CaTiIr2Ge (I-4m2)

The starting structure is a calculated one from the Open Quantum Materials Database.

Our DFT code relaxed the cell in r2SCAN, with our DFT code's soft PAW datasets, plane waves to 500 eV, Gaussian smearing of 0.1 eV. A copy was also relaxed with the hybrid HSE06 (our DFT code).

Computing times, on virtual CPUs of a shared AMD EPYC server
Method | k-points | One run
r2SCAN (our DFT code) | 9×9×9 | 39 s on 1 CPU
revTPSS (VASP) | 9×9×9 | not given
HSE06 (our DFT code) | 7×7×7 | 56 s on 4 CPUs
HISS (our DFT code) | 7×7×7 | 47 s on 4 CPUs
PBEsol+DMFT (w2dynamics) | 10×10×10 | not given
One run is the wall time to compute the 5-atom cell from scratch, at fixed geometry with those k-points, plus any analysis of its bands, orbitals and charges, which differs between methods. DMFT's k-points and times are for primitive cells, which can have fewer atoms, and one run covers its bands and all the iterations of its loop.

The plasma energy is the unscreened one, from the bands' slopes on the Fermi surface, which was sampled on a fine grid of its own, and not on the k-mesh. It is not the plasmon's energy, which is shifted by transitions between bands. Among metals that have been measured, Drude fits to optical data mostly come within 10% of such values for simple and noble metals. They are up to about 40% lower for transition metals and their compounds, and lower still for strongly correlated ones. The mean over directions is a root mean square. Spin-orbit coupling can matter with Ir: in tests on metals with 5d elements, it lowered the plasma energy by 5% typically and 17% at most. The product ρλ of resistivity and mean free path follows from the Fermi surface alone, which was sampled on a fine grid of its own, and not on the k-mesh. It assumes one mean free path λ for all electrons, and gives neither ρ nor λ by itself. The smaller it is, the less resistivity a thin film's or wire's surfaces add. As a guide to real films it is rough: among metals that have been measured, fits to resistivity against thickness match it for some, and are larger for most, at times tenfold. The mean over directions is a harmonic one. Spin-orbit coupling can matter with Ir: in tests on W and Pt, it raised ρλ by 10 to 25%. HSE06 tends to make a metal's bands too wide and its moments too large, so a GGA is often nearer to measurement.

Property | Method and value
Formation energy (eV/atom) | r2SCAN gives −0.753, HSE06 gives −0.752
Volume per atom (Å³) | r2SCAN gives 18.48, HSE06 gives 18.38
Drude plasma energy (mean over directions), in eV | r2SCAN gives 3.58
Resistivity times mean free path, ρλ (mean over directions), in 10⁻¹⁶ Ω m² | r2SCAN gives 14.8

It has no band gap in r2SCAN. It has none in HSE06 or HISS either. Dynamical mean-field theory (PBEsol+DMFT in w2dynamics; U = 3.7 eV and J = 0.57 eV on Ti d) describes the paramagnet at 600 K. Such results depend on U and J. The paramagnet is a Fermi liquid. It has a mass enhancement of 1.0 and no large unscreened d moment.

At 0 K, PBEsol in our DFT code finds an imaginary vibration in a supercell of 320 atoms, which may only come from too few k-points, though PBEsol in the program VASP finds no imaginary vibration at the zone centre.

Tetragonal, I-4m2 (No. 119), with a = 4.051 Å, c = 11.257 Å
Ca 2a (0, 0, 0)
Ti 2c (0, 1/2, 1/4)
Ge 2d (1/2, 0, 1/4)
Ir 4e (0, 0, 0.3852)